Hexagonal Sc2SbTe from first principles

This crystal was modelled from Sc2SbSe (P-6m2) by replacing Se by Te.

How was it computed?
Structure relaxed by r2SCAN in our DFT code. Relaxed separately: PBEsol (our DFT code).

Computing times, on virtual CPUs of a shared AMD EPYC server
Method | k-points | One run
r2SCAN (our DFT code) | 11×11×6 | 51 s on 1 CPU
PBEsol (our DFT code) | 11×11×6 | 27 s on 1 CPU
rSCAN (VASP) | 11×11×6 | not given
HSE06 (our DFT code) | 9×9×5 | 93 s on 4 CPUs
One run is the wall time to compute the 4-atom cell from scratch, at fixed geometry with those k-points, plus any analysis of its bands, orbitals and charges, which differs between methods.

The plasma energy is the unscreened one, from the bands' slopes on the Fermi surface, which was sampled on a fine grid of its own, and not on the k-mesh. It is not the plasmon's energy, which is shifted by transitions between bands. Among metals that have been measured, Drude fits to optical data mostly come within 10% of such values for simple and noble metals. They are up to about 40% lower for transition metals and their compounds, and lower still for strongly correlated ones. The mean over directions is a root mean square. The resistivity is only the part that phonons cause in a perfect, ordered crystal, by the Boltzmann equation with harmonic phonons and no thermal expansion. In tests, half of 74 compounds measured 1.1 to 2 times r2SCAN's value, or 1.2 to 2.1 times PBEsol's, in part from their defects. A quarter measured more, carbides often several times as much, and a few about a third less than was computed. The mean over directions is the inverse of the mean conductivity, and is near a polycrystal's value.

Where are the atoms?
The crystal is hexagonal (P-6m2). Its primitive cell in extended XYZ format, in Å:
4
Lattice="4.1838 0 0 -2.0919 3.6233 0 0 0 6.8432" pbc="T T T"
Sc 0 0 1.66
Sc 0 0 5.183
Te 2.092 1.208 3.422
Sb 0 2.416 0

What does the calculation predict?
Property | Method and value
Formation energy (eV/atom) | r2SCAN gives −1.286, PBEsol gives −1.136
Volume per atom (Å³) | r2SCAN gives 25.93, PBEsol gives 24.92
Resistivity from phonons at 300 K (mean over directions), in μΩ cm | r2SCAN gives 22.7, PBEsol gives 22.0
Drude plasma energy (mean over directions), in eV | r2SCAN gives 3.22, PBEsol gives 3.29

It has no band gap in r2SCAN, and the states at the Fermi level are mainly Sc d. It has none in HSE06 either.

What is known of its stability?
At 0 K, r2SCAN finds no imaginary vibration in a supercell of 128 atoms.